Relaxed structures: TiMoAl2

Films of TiMoAl2 with (010) faces were cut to different thicknesses. Each has the bulk's composition, and bare surfaces. Indices refer to the conventional cell of the ordered crystal (Imm2). The in-plane lattice was held at the bulk's, and all atoms relaxed.

TiMoAl2 (Imm2), relaxed in PBEsol:
{"group": "Imm2", "cell": {"a": 3.476, "b": 4.187, "c": 8.409}, "sites": [["Al", "2a", 0, 0, 0.4915], ["Al", "2b", 0, 0.5, 0.2419], ["Mo", "2b", 0, 0.5, 0.7404], ["Ti", "2a", 0, 0, 0.0011]]}

TiMoAl2 (Imm2), relaxed in r2SCAN+D3(BJ)-ATM:
{"group": "Imm2", "cell": {"a": 3.499, "b": 4.17, "c": 8.414}, "sites": [["Al", "2a", 0, 0, 0.4924], ["Al", "2b", 0, 0.5, 0.2409], ["Mo", "2b", 0, 0.5, 0.7418], ["Ti", "2a", 0, 0, 0.9998]]}

The (010) surface of TiMoAl2 (Imm2), 6.3 Å film, relaxed in r2SCAN:
12
Lattice="8.4452 0 0 0 3.5082 0 0 0 17.1873" pbc="T T F"
Ti 4.135 1.754 6.348
Al 0.104 1.754 6.46
Al 6.308 0 6.575
Mo 2.152 0 6.805
Ti 0.055 0 8.594
Al 4.388 0 8.594
Al 2.352 1.754 8.594
Mo 6.449 1.754 8.594
Mo 2.152 0 10.382
Al 6.308 0 10.612
Al 0.104 1.754 10.727
Ti 4.135 1.754 10.84

The (010) surface of TiMoAl2 (Imm2), 6.3 Å film, relaxed in PBEsol:
12
Lattice="8.4093 0 0 0 3.4756 0 0 0 17.1873" pbc="T T F"
Ti 4.076 1.738 6.335
Al 0.115 1.738 6.451
Al 6.268 0 6.57
Mo 2.156 0 6.803
Ti 0.059 0 8.594
Al 4.387 0 8.594
Al 2.347 1.738 8.594
Mo 6.455 1.738 8.594
Mo 2.156 0 10.384
Al 6.268 0 10.618
Al 0.115 1.738 10.736
Ti 4.076 1.738 10.852

The (010) surface of TiMoAl2 (Imm2), 6.3 Å film, relaxed in r2SCAN+D3(BJ)-ATM:
12
Lattice="8.4149 0 0 0 3.4989 0 0 0 17.1873" pbc="T T F"
Ti 4.123 1.749 6.351
Al 0.099 1.749 6.46
Al 6.289 0 6.574
Mo 2.143 0 6.807
Ti 0.055 0 8.594
Al 4.373 0 8.594
Al 2.344 1.749 8.594
Mo 6.423 1.749 8.594
Mo 2.143 0 10.381
Al 6.289 0 10.613
Al 0.099 1.749 10.727
Ti 4.123 1.749 10.836

The (010) surface of TiMoAl2 (Imm2), 8.4 Å film, relaxed in r2SCAN:
16
Lattice="8.4452 0 0 0 3.5082 0 0 0 19.2809" pbc="T T F"
Al 0.054 1.754 6.362
Ti 4.08 1.754 6.42
Al 6.258 0 6.545
Mo 2.101 0 6.867
Ti 0.106 0 8.449
Al 4.383 0 8.603
Mo 6.462 1.754 8.561
Al 2.317 1.754 8.756
Al 6.54 0 10.525
Mo 2.239 0 10.72
Al 0.161 1.754 10.678
Ti 4.328 1.754 10.832
Mo 6.323 1.754 12.414
Al 2.035 1.754 12.736
Al 4.277 0 12.919
Ti 8.303 0 12.861

The (010) surface of TiMoAl2 (Imm2), 8.4 Å film, relaxed in PBEsol:
16
Lattice="8.4093 0 0 0 3.4756 0 0 0 19.2809" pbc="T T F"
Al 0.071 1.738 6.342
Ti 4.023 1.738 6.413
Al 6.218 0 6.522
Mo 2.1 0 6.866
Ti 0.107 0 8.435
Mo 6.454 1.738 8.537
Al 4.373 0 8.6
Al 2.305 1.738 8.773
Al 6.51 0 10.508
Mo 2.249 0 10.744
Al 0.169 1.738 10.681
Ti 4.312 1.738 10.846
Mo 6.305 1.738 12.415
Al 2.013 1.738 12.759
Al 4.276 0 12.939
Ti 8.228 0 12.868

The (010) surface of TiMoAl2 (Imm2), 8.4 Å film, relaxed in r2SCAN+D3(BJ)-ATM:
16
Lattice="8.4149 0 0 0 3.4989 0 0 0 19.2809" pbc="T T F"
Al 0.05 1.749 6.365
Ti 4.067 1.749 6.425
Al 6.238 0 6.549
Mo 2.093 0 6.869
Ti 0.107 0 8.452
Al 4.367 0 8.606
Mo 6.437 1.749 8.564
Al 2.31 1.749 8.758
Al 6.517 0 10.523
Mo 2.23 0 10.717
Al 0.159 1.749 10.675
Ti 4.314 1.749 10.829
Mo 6.3 1.749 12.412
Al 2.031 1.749 12.732
Al 4.258 0 12.916
Ti 8.275 0 12.856

The (010) surface of TiMoAl2 (Imm2), 10.5 Å film, relaxed in r2SCAN:
20
Lattice="8.4452 0 0 0 3.5082 0 0 0 21.3745" pbc="T T F"
Al 0.017 1.754 6.41
Ti 4.035 1.754 6.382
Al 6.244 0 6.572
Mo 2.075 0 6.842
Ti 0.059 0 8.5
Al 4.357 0 8.537
Mo 6.437 1.754 8.606
Al 2.287 1.754 8.726
Mo 2.301 0 10.687
Al 6.531 0 10.687
Al 0.165 1.754 10.687
Ti 4.383 1.754 10.687
Al 2.287 1.754 12.649
Al 4.357 0 12.838
Mo 6.437 1.754 12.768
Ti 0.059 0 12.875
Mo 2.075 0 14.533
Al 6.244 0 14.802
Al 0.017 1.754 14.965
Ti 4.035 1.754 14.993

The (010) surface of TiMoAl2 (Imm2), 10.5 Å film, relaxed in PBEsol:
20
Lattice="8.4093 0 0 0 3.4756 0 0 0 21.3745" pbc="T T F"
Al 0.022 1.738 6.385
Ti 3.986 1.738 6.38
Al 6.208 0 6.567
Mo 2.068 0 6.825
Ti 0.064 0 8.488
Al 4.344 0 8.536
Mo 6.429 1.738 8.611
Al 2.276 1.738 8.723
Mo 2.295 0 10.687
Al 6.505 0 10.687
Al 0.173 1.738 10.687
Ti 4.361 1.738 10.687
Al 2.276 1.738 12.652
Al 4.344 0 12.838
Mo 6.429 1.738 12.764
Ti 0.064 0 12.887
Mo 2.068 0 14.549
Al 6.208 0 14.807
Al 0.022 1.738 14.99
Ti 3.986 1.738 14.994

The (010) surface of TiMoAl2 (Imm2), 10.5 Å film, relaxed in r2SCAN+D3(BJ)-ATM:
20
Lattice="8.4149 0 0 0 3.4989 0 0 0 21.3745" pbc="T T F"
Al 0.013 1.749 6.416
Ti 4.024 1.749 6.391
Al 6.225 0 6.581
Mo 2.068 0 6.846
Ti 0.061 0 8.507
Al 4.34 0 8.544
Mo 6.414 1.749 8.615
Al 2.279 1.749 8.73
Mo 2.289 0 10.687
Al 6.507 0 10.687
Al 0.163 1.749 10.687
Ti 4.367 1.749 10.687
Al 2.279 1.749 12.644
Al 4.34 0 12.831
Mo 6.414 1.749 12.76
Ti 0.061 0 12.868
Mo 2.068 0 14.529
Al 6.225 0 14.793
Al 0.013 1.749 14.959
Ti 4.024 1.749 14.984

The (010) surface of TiMoAl2 (Imm2), 12.6 Å film, relaxed in r2SCAN:
24
Lattice="8.4452 0 0 0 3.5082 0 0 0 23.4682" pbc="T T F"
Ti 4.018 1.754 6.396
Al 8.437 1.754 6.389
Al 6.22 0 6.572
Mo 2.054 0 6.84
Ti 0.041 0 8.478
Al 4.335 0 8.556
Mo 6.414 1.754 8.607
Al 2.271 1.754 8.734
Al 0.155 1.754 10.636
Mo 2.282 0 10.71
Al 6.513 0 10.683
Ti 4.348 1.754 10.712
Ti 0.125 0 12.756
Al 4.378 0 12.832
Al 2.291 1.754 12.785
Mo 6.505 1.754 12.758
Al 6.494 0 14.734
Mo 2.192 0 14.861
Al 0.112 1.754 14.912
Ti 4.263 1.754 14.99
Mo 6.276 1.754 16.629
Al 1.997 1.754 16.896
Al 4.214 0 17.079
Ti 8.24 0 17.072

The (010) surface of TiMoAl2 (Imm2), 12.6 Å film, relaxed in PBEsol:
24
Lattice="8.4093 0 0 0 3.4756 0 0 0 23.4682" pbc="T T F"
Ti 3.96 1.738 6.395
Al 8.405 1.738 6.355
Al 6.177 0 6.553
Mo 2.042 0 6.829
Ti 0.05 0 8.456
Al 4.321 0 8.553
Mo 6.403 1.738 8.593
Al 2.256 1.738 8.75
Al 0.167 1.738 10.627
Mo 2.286 0 10.749
Al 6.491 0 10.654
Ti 4.33 1.738 10.719
Ti 0.126 0 12.749
Mo 6.491 1.738 12.719
Al 4.371 0 12.841
Al 2.287 1.738 12.814
Al 6.461 0 14.718
Mo 2.198 0 14.875
Al 0.116 1.738 14.916
Ti 4.255 1.738 15.012
Mo 6.247 1.738 16.639
Al 1.972 1.738 16.915
Al 4.2 0 17.113
Ti 8.164 0 17.074

The (010) surface of TiMoAl2 (Imm2), 12.6 Å film, relaxed in r2SCAN+D3(BJ)-ATM:
24
Lattice="8.4149 0 0 0 3.4989 0 0 0 23.4682" pbc="T T F"
Ti 4.003 1.749 6.409
Al 8.402 1.749 6.398
Al 6.199 0 6.584
Mo 2.044 0 6.85
Ti 0.043 0 8.489
Al 4.318 0 8.565
Mo 6.391 1.749 8.62
Al 2.263 1.749 8.744
Al 0.155 1.749 10.64
Mo 2.274 0 10.716
Al 6.491 0 10.687
Ti 4.335 1.749 10.715
Ti 0.127 0 12.753
Al 4.363 0 12.828
Al 2.284 1.749 12.781
Mo 6.481 1.749 12.752
Al 6.47 0 14.724
Mo 2.183 0 14.848
Al 0.111 1.749 14.903
Ti 4.25 1.749 14.979
Mo 6.252 1.749 16.619
Al 1.991 1.749 16.884
Al 4.194 0 17.07
Ti 8.21 0 17.059
